Relaxed structures: WS2

In a sheet of WS2, every W atom was replaced by Nb, Mo or Sn. Each began in the structure of WS2, and the atoms and the in-plane lattice relaxed within its symmetry.

A sheet of WS2, relaxed in LDA (VASP):
3
Lattice="3.1303 0 0 -1.5652 2.7109 0 0 0 16.1453" pbc="T T F"
S 0 1.807 6.509
W 1.565 0.904 8.073
S 0 1.807 9.637

A sheet of NbS2, relaxed in LDA (VASP):
3
Lattice="3.2803 0 0 -1.6402 2.8409 0 0 0 16.1812" pbc="T T F"
S 0 1.894 6.538
Nb 1.64 0.947 8.091
S 0 1.894 9.643

A sheet of NbS2, relaxed in rev-vdW-DF2 (CP2K):
3
Lattice="3.3399 0 0 -1.6699 2.8924 0 0 0 16.1812" pbc="T T F"
S 0 1.928 6.514
Nb 1.67 0.964 8.091
S 0 1.928 9.667

A sheet of MoS2, relaxed in rev-vdW-DF2 (CP2K):
3
Lattice="3.1839 0 0 -1.5919 2.7573 0 0 0 16.1419" pbc="T T F"
S 0 1.838 6.493
Mo 1.592 0.919 8.071
S 0 1.838 9.649

A sheet of SnS2, unstable to distortion according to a learned potential, relaxed in LDA (VASP):
3
Lattice="3.5373 0 0 -1.7686 3.0633 0 0 0 16.1942" pbc="T T F"
S 0 2.042 6.5
Sn 1.769 1.021 8.097
S 0 2.042 9.694

A sheet of SnS2, unstable to distortion according to a learned potential, relaxed in r2SCAN (GPAW):
3
Lattice="3.581 0 0 -1.7905 3.1012 0 0 0 16.1942" pbc="T T F"
S 0 2.067 6.496
Sn 1.791 1.034 8.097
S 0 2.067 9.698

A sheet of SnS2, unstable to distortion according to a learned potential, relaxed in rev-vdW-DF2 (CP2K):
3
Lattice="3.6482 0 0 -1.8241 3.1595 0 0 0 16.1942" pbc="T T F"
S 0 2.106 6.457
Sn 1.824 1.053 8.097
S 0 2.106 9.737

A sheet of SnS2, held on the lattice of WS2, relaxed in LDA (VASP):
3
Lattice="3.1304 0 0 -1.5652 2.711 0 0 0 16.1453" pbc="T T F"
S 0 1.807 6.303
Sn 1.565 0.904 8.073
S 0 1.807 9.843

A sheet of SnS2, held on the lattice of WS2, relaxed in rev-vdW-DF2 (CP2K):
3
Lattice="3.1732 0 0 -1.5866 2.748 0 0 0 16.1453" pbc="T T F"
S 0 1.832 6.239
Sn 1.587 0.916 8.073
S 0 1.832 9.907
